Relaxed structures: K3YB2O6

In K3YB2O6, one O atom in 24 (site 2 of 2) was replaced by P, S or Cl. All runs used one cell of 48 atoms, in which the atoms and the lattice relaxed.

K3YB2O6 (Pnnm), relaxed in r2SCAN:
{"group": "Pnnm", "cell": {"a": 6.8, "b": 9.365, "c": 5.533}, "sites": [["B", "4g", 0.2366, 0.6661, 0], ["K", "2a", 0, 0, 0], ["K", "4g", 0.228, 0.3322, 0], ["O", "4g", 0.1931, 0.3047, 0.5], ["O", "8h", 0.2001, 0.5968, 0.2163], ["Y", "2d", 0, 0.5, 0.5]]}

P substituting for O (site 2 of 2) in K3YB2O6 (Pnnm), 1 in 24, spin-polarized, relaxed in r2SCAN:
48
Lattice="-7.054 0.0281 -5.7317 6.8099 0.0159 -5.4296 0.0081 -9.3813 0.0359" pbc="T T T"
O -1.54 -5.567 -9.917
K -2.08 -7.773 -8.355
O -1.468 -2.808 -8.448
B -2.023 -1.535 -8.422
B 1.614 -7.804 -8.276
K -3.682 -4.615 -8.315
K 1.714 -1.475 -8.285
O 0.942 -6.6 -8.197
Y -0.249 -4.703 -8.241
K 3.335 -4.971 -7.65
O -4.801 -8.325 -7.313
O -2.215 -0.892 -7.21
O 2.094 -8.394 -7.11
O 4.724 -0.887 -7.062
O -1.642 -5.565 -6.751
O 1.075 -3.727 -6.705
B -5.339 -2.882 -6.019
O -5.113 -1.545 -5.909
K -5.748 -6.441 -5.759
Y -3.573 -9.3 -5.637
O -2.182 -7.57 -5.556
B -1.736 -6.261 -5.555
O 1.974 -1.788 -5.595
K -0.144 -0.038 -5.605
Y 3.352 -9.353 -5.481
K 1.3 -6.292 -5.458
K -1.788 -3.142 -5.539
B 1.477 -3.084 -5.543
K 6.755 -9.343 -5.411
O 4.676 -7.511 -5.389
B 5.235 -6.243 -5.376
K 5.383 -3.072 -5.448
P -4.776 -3.981 -4.592
O -1.294 -5.685 -4.382
O 1.369 -3.747 -4.337
O -5.001 -8.444 -4.07
O 1.921 -8.435 -3.96
O -2.321 -0.945 -4.024
O 4.653 -0.935 -3.876
K 1.879 -1.456 -2.868
K -1.903 -7.851 -2.817
B 1.832 -7.745 -2.756
Y -0.08 -4.648 -2.837
O -1.52 -2.9 -2.84
B -1.971 -1.592 -2.838
O 1.334 -6.453 -2.735
O 1.135 -3.503 -1.361
O -1.238 -5.65 -1.144

P substituting for O (site 2 of 2) in K3YB2O6 (Pnnm), 1 in 24, spin-polarized, relaxed in PBEsol:
48
Lattice="-7.0218 0.0191 -5.7069 6.7957 0.024 -5.4267 -0.0035 -9.3548 0.0354" pbc="T T T"
O -1.523 -5.557 -9.886
O -1.48 -2.823 -8.417
B -2.01 -1.537 -8.394
K -2.077 -7.758 -8.332
B 1.619 -7.775 -8.259
K -3.667 -4.615 -8.317
K 1.756 -1.461 -8.259
O 0.962 -6.559 -8.181
Y -0.249 -4.689 -8.215
K 3.337 -4.915 -7.652
O -4.78 -8.306 -7.279
O -2.198 -0.887 -7.181
O 2.082 -8.376 -7.087
O 4.719 -0.878 -7.044
O -1.64 -5.553 -6.739
O 1.077 -3.715 -6.7
B -5.318 -2.879 -6
O -5.075 -1.54 -5.897
K -5.709 -6.418 -5.738
Y -3.559 -9.276 -5.618
O 1.981 -1.775 -5.581
K -0.135 -0.057 -5.585
Y 3.342 -9.323 -5.471
O -2.169 -7.565 -5.539
B -1.734 -6.249 -5.539
K -1.836 -3.152 -5.514
B 1.473 -3.072 -5.532
K 6.734 -9.313 -5.401
O 4.668 -7.499 -5.387
K 1.285 -6.274 -5.449
B 5.223 -6.225 -5.374
K 5.396 -3.063 -5.434
P -4.806 -3.964 -4.55
O -1.302 -5.666 -4.362
O 1.352 -3.736 -4.323
O -4.979 -8.425 -4.058
O 1.92 -8.411 -3.958
O -2.305 -0.941 -4.015
O 4.649 -0.922 -3.879
K 1.899 -1.45 -2.868
K -1.921 -7.831 -2.805
B 1.824 -7.718 -2.752
Y -0.084 -4.638 -2.832
O -1.521 -2.907 -2.828
B -1.961 -1.591 -2.826
O 1.325 -6.423 -2.735
O 1.139 -3.493 -1.378
O -1.239 -5.634 -1.148

P substituting for O (site 2 of 2) in K3YB2O6 (Pnnm), 1 in 24, spin-polarized, relaxed in HSE06:
48
Lattice="-7.0881 0.0253 -5.6967 6.9068 0.0272 -5.4751 -0.0017 -9.3635 0.0434" pbc="T T T"
O -1.506 -5.561 -9.918
O -1.476 -2.818 -8.423
B -2.011 -1.54 -8.407
K -2.057 -7.766 -8.349
B 1.684 -7.773 -8.286
K -3.682 -4.618 -8.341
K 1.824 -1.451 -8.288
O 0.992 -6.584 -8.211
Y -0.227 -4.697 -8.225
K 3.419 -4.918 -7.703
O -4.795 -8.284 -7.285
O -2.216 -0.893 -7.201
O 2.147 -8.365 -7.116
O 4.78 -0.888 -7.092
O -1.612 -5.566 -6.737
O 1.126 -3.71 -6.724
B -5.363 -2.856 -6.011
O -5.095 -1.532 -5.911
K -5.776 -6.434 -5.725
Y -3.574 -9.27 -5.618
B 1.502 -3.066 -5.558
O 2.029 -1.781 -5.605
K -0.112 -0.059 -5.604
Y 3.416 -9.325 -5.498
O -2.159 -7.564 -5.542
B -1.717 -6.257 -5.542
K 1.331 -6.271 -5.472
K -1.87 -3.155 -5.517
K 5.474 -3.069 -5.468
K 6.849 0.02 -5.474
O 4.778 -7.503 -5.433
B 5.323 -6.231 -5.415
P -4.901 -3.952 -4.545
O -1.297 -5.674 -4.369
O 1.345 -3.716 -4.353
O -4.989 -8.412 -4.032
O 2.016 -8.388 -3.967
O -2.313 -0.944 -4.008
O 4.729 -0.935 -3.902
K 1.932 -1.438 -2.894
K -1.917 -7.837 -2.795
B 1.88 -7.709 -2.764
Y -0.072 -4.631 -2.838
O -1.522 -2.895 -2.824
B -1.981 -1.592 -2.823
O 1.348 -6.433 -2.747
O 1.171 -3.479 -1.392
O -1.246 -5.64 -1.132

S substituting for O (site 2 of 2) in K3YB2O6 (Pnnm), 1 in 24, relaxed in r2SCAN:
48
Lattice="-6.9892 0.0243 -5.7169 6.7749 0.0184 -5.4515 0.0043 -9.3949 0.0357" pbc="T T T"
O -1.53 -5.572 -9.921
K -2.016 -7.795 -8.359
O -1.497 -2.839 -8.433
B -1.986 -1.541 -8.413
B 1.63 -7.811 -8.279
K 1.791 -1.466 -8.271
O 0.954 -6.609 -8.201
Y -0.249 -4.71 -8.233
K 3.336 -4.932 -7.797
O -4.753 -8.34 -7.301
O -2.16 -0.887 -7.205
O 2.094 -8.411 -7.111
O 4.735 -0.879 -7.077
O -1.653 -5.564 -6.745
O 1.092 -3.748 -6.71
B -5.288 -2.901 -5.999
O -4.998 -1.583 -5.934
K -5.648 -6.399 -5.749
Y -3.516 -9.304 -5.634
O -2.112 -7.587 -5.554
O 2.013 -1.822 -5.591
K -0.108 -0.082 -5.61
Y 3.362 -9.37 -5.485
B -1.732 -6.26 -5.55
K 1.313 -6.311 -5.481
K -1.955 -3.166 -5.517
B 1.488 -3.109 -5.547
K 5.326 -3.082 -5.46
K 6.76 -9.343 -5.422
O 4.685 -7.532 -5.412
B 5.204 -6.247 -5.399
S -4.927 -3.913 -4.494
O -1.37 -5.65 -4.366
O 1.359 -3.767 -4.338
O -4.924 -8.442 -4.053
O 1.938 -8.458 -3.965
O -2.261 -0.93 -4.018
O 4.67 -0.924 -3.887
K 1.846 -1.472 -2.876
K -1.876 -7.857 -2.801
B 1.819 -7.767 -2.765
O 1.293 -6.486 -2.758
Y -0.079 -4.659 -2.839
O -1.481 -2.892 -2.838
B -1.918 -1.579 -2.833
K 3.345 -4.68 -2.697
O 1.193 -3.554 -1.36
O -1.257 -5.639 -1.143

S substituting for O (site 2 of 2) in K3YB2O6 (Pnnm), 1 in 24, relaxed in PBEsol:
48
Lattice="-6.9535 0.0194 -5.6885 6.7617 0.0247 -5.4505 -0.0035 -9.3706 0.0371" pbc="T T T"
O -1.505 -5.556 -9.888
O -1.489 -2.846 -8.401
B -1.966 -1.539 -8.384
K -2.007 -7.777 -8.332
B 1.637 -7.789 -8.259
O 0.974 -6.575 -8.184
Y -0.239 -4.699 -8.205
K 1.811 -1.456 -8.246
K 3.344 -4.895 -7.798
O -4.737 -8.325 -7.259
O -2.142 -0.881 -7.174
O 2.084 -8.396 -7.085
O 4.726 -0.873 -7.06
O -1.636 -5.547 -6.73
O 1.11 -3.744 -6.703
B -5.263 -2.897 -5.975
O -4.963 -1.576 -5.916
K -5.604 -6.374 -5.717
Y -3.501 -9.283 -5.612
O 2.014 -1.804 -5.575
K -0.101 -0.086 -5.595
Y 3.354 -9.344 -5.473
O -2.105 -7.576 -5.537
K 1.317 -6.291 -5.469
B -1.724 -6.245 -5.532
K -1.969 -3.165 -5.493
B 1.49 -3.098 -5.535
K 6.74 -9.317 -5.414
O 4.677 -7.519 -5.411
B 5.196 -6.23 -5.397
K 5.333 -3.074 -5.45
S -4.933 -3.894 -4.455
O -1.366 -5.633 -4.344
O 1.347 -3.758 -4.326
O -4.9 -8.428 -4.038
O 1.944 -8.434 -3.961
O -2.239 -0.925 -4.011
O 4.67 -0.912 -3.893
K 1.831 -1.464 -2.873
K -1.882 -7.84 -2.787
B 1.814 -7.743 -2.757
O 1.296 -6.455 -2.754
Y -0.076 -4.65 -2.831
O -1.473 -2.895 -2.826
B -1.909 -1.578 -2.82
K 3.334 -4.663 -2.717
O 1.196 -3.554 -1.372
O -1.252 -5.624 -1.145

Cl substituting for O (site 2 of 2) in K3YB2O6 (Pnnm), 1 in 24, spin-polarized, relaxed in r2SCAN:
48
Lattice="-7.1099 0.0007 -5.649 6.9903 0.0276 -5.5044 -0.0194 -9.334 0.0239" pbc="T T T"
O -1.351 -5.593 -9.912
K -2.094 -7.79 -8.356
O -1.445 -2.85 -8.411
B -2.012 -1.577 -8.381
B 1.778 -7.715 -8.317
O 1.173 -6.469 -8.262
K 1.933 -1.432 -8.282
Y -0.205 -4.715 -8.191
K 3.486 -4.97 -7.678
O -4.829 -8.288 -7.245
O -2.269 -0.961 -7.164
O 2.166 -8.332 -7.134
O 4.816 -0.894 -7.101
O 1.185 -3.7 -6.758
O -1.581 -5.571 -6.742
B -5.376 -2.846 -6.023
O -5.128 -1.587 -5.797
K -5.735 -6.344 -5.706
Y -3.575 -9.234 -5.599
O -2.132 -7.572 -5.552
B 1.516 -3.049 -5.574
O 2.072 -1.777 -5.602
K -0.073 -0.081 -5.621
Y 3.446 -9.287 -5.523
O 4.825 -7.472 -5.464
B -1.725 -6.256 -5.54
K 1.347 -6.266 -5.493
B 5.421 -6.222 -5.454
K -1.788 -3.133 -5.515
K 5.379 -3.056 -5.498
K 6.904 -9.262 -5.441
O -1.398 -5.638 -4.354
Cl -4.847 -3.925 -4.418
O 1.23 -3.669 -4.368
O -4.966 -8.356 -4.033
O 2.054 -8.365 -3.986
O -2.355 -0.985 -3.992
O 4.752 -0.936 -3.918
Y -0.104 -4.651 -2.852
K 3.449 -4.673 -2.884
K 1.945 -1.436 -2.907
K -1.894 -7.848 -2.783
B 1.875 -7.694 -2.784
O 1.328 -6.419 -2.781
O -1.528 -2.909 -2.779
B -2.003 -1.606 -2.793
O 1.3 -3.625 -1.322
O -1.214 -5.64 -1.143

Cl substituting for O (site 2 of 2) in K3YB2O6 (Pnnm), 1 in 24, spin-polarized, relaxed in PBEsol:
48
Lattice="-7.0646 -0.0056 -5.6233 6.9588 0.0328 -5.4956 -0.0269 -9.3164 0.0232" pbc="T T T"
O -1.348 -5.583 -9.872
O -1.439 -2.86 -8.378
B -1.991 -1.578 -8.35
K -2.086 -7.782 -8.326
B 1.772 -7.698 -8.294
K 1.938 -1.421 -8.254
O 1.191 -6.437 -8.241
Y -0.204 -4.712 -8.161
K 3.484 -4.924 -7.694
O -4.806 -8.284 -7.209
O 2.143 -8.327 -7.108
O -2.244 -0.956 -7.13
O 4.804 -0.886 -7.076
O 1.193 -3.697 -6.751
O -1.573 -5.562 -6.722
B -5.342 -2.852 -5.992
O -5.088 -1.582 -5.78
K -5.687 -6.334 -5.686
Y -3.557 -9.222 -5.577
B 1.519 -3.044 -5.562
O 2.072 -1.766 -5.587
K -0.064 -0.075 -5.608
Y 3.427 -9.268 -5.51
O -2.123 -7.568 -5.529
O 4.8 -7.468 -5.456
B -1.718 -6.248 -5.517
K 1.365 -6.249 -5.48
K -1.782 -3.131 -5.494
K 5.349 -3.051 -5.482
K 6.866 -9.248 -5.425
B 5.388 -6.209 -5.444
Cl -4.892 -3.905 -4.387
O 1.228 -3.667 -4.355
O -1.399 -5.623 -4.328
O -4.947 -8.351 -4.023
O 2.037 -8.356 -3.983
O -2.336 -0.982 -3.982
O 4.738 -0.926 -3.917
K 3.428 -4.659 -2.881
K 1.934 -1.431 -2.9
K -1.885 -7.838 -2.771
B 1.861 -7.68 -2.779
O 1.327 -6.396 -2.778
Y -0.098 -4.645 -2.843
O -1.514 -2.914 -2.767
B -1.985 -1.606 -2.78
O 1.309 -3.621 -1.34
O -1.212 -5.628 -1.144
